Relaxed structures: Cr2Co3Ir3

In Cr2Co3Ir3, every Co atom was replaced by Ni, Pd or Pt. Each began in the structure of Cr2Co3Ir3, and the atoms and the lattice relaxed within its symmetry.

Cr2Ni3Ir3 (Fmmm), spin-polarized, relaxed in PBEsol:
{"group": "Fmmm", "cell": {"a": 7.141, "b": 7.373, "c": 7.398}, "sites": [["Cr", "8d", 0.25, 0, 0.25], ["Ir", "4a", 0, 0, 0], ["Ir", "8c", 0, 0.25, 0.25], ["Ni", "4b", 0, 0, 0.5], ["Ni", "8e", 0.25, 0.25, 0]]}

Cr2Pd3Ir3 (Fmmm), spin-polarized, relaxed in PBEsol:
{"group": "Fmmm", "cell": {"a": 7.538, "b": 7.597, "c": 7.653}, "sites": [["Cr", "8d", 0.25, 0, 0.25], ["Ir", "4a", 0, 0, 0], ["Ir", "8c", 0, 0.25, 0.25], ["Pd", "4b", 0, 0, 0.5], ["Pd", "8e", 0.25, 0.25, 0]]}

Cr2Ir3Pt3 (Fmmm), spin-polarized, relaxed in PBEsol:
{"group": "Fmmm", "cell": {"a": 7.594, "b": 7.629, "c": 7.673}, "sites": [["Cr", "8d", 0.25, 0, 0.25], ["Ir", "4a", 0, 0, 0], ["Ir", "8c", 0, 0.25, 0.25], ["Pt", "4b", 0, 0, 0.5], ["Pt", "8e", 0.25, 0.25, 0]]}

Cr2Ir3Pt3 (Fmmm), held on the lattice of Cr2Co3Ir3, spin-polarized, relaxed in r2SCAN:
{"group": "Fmmm", "cell": {"a": 7.221, "b": 7.492, "c": 7.556}, "sites": [["Cr", "8d", 0.25, 0, 0.25], ["Ir", "4a", 0, 0, 0], ["Ir", "8c", 0, 0.25, 0.25], ["Pt", "4b", 0, 0, 0.5], ["Pt", "8e", 0.25, 0.25, 0]]}

Cr2Ir3Pt3 (Fmmm), held on the lattice of Cr2Co3Ir3, spin-polarized, relaxed in PBEsol:
{"group": "Fmmm", "cell": {"a": 7.14, "b": 7.314, "c": 7.343}, "sites": [["Cr", "8d", 0.25, 0, 0.25], ["Ir", "4a", 0, 0, 0], ["Ir", "8c", 0, 0.25, 0.25], ["Pt", "4b", 0, 0, 0.5], ["Pt", "8e", 0.25, 0.25, 0]]}

Cr2Ir3Pt3 (Fmmm), held on the lattice of Cr2Co3Ir3, spin-polarized, relaxed in HSE06 (doubtful: it relaxed to a cell whose proportions differ from the given one's by over 8%):
{"group": "Fmmm", "cell": {"a": 7.249, "b": 7.477, "c": 7.921}, "sites": [["Cr", "8c", 0, 0.25, 0.25], ["Ir", "4a", 0, 0, 0], ["Ir", "8d", 0.25, 0, 0.25], ["Pt", "4b", 0, 0, 0.5], ["Pt", "8e", 0.25, 0.25, 0]]}
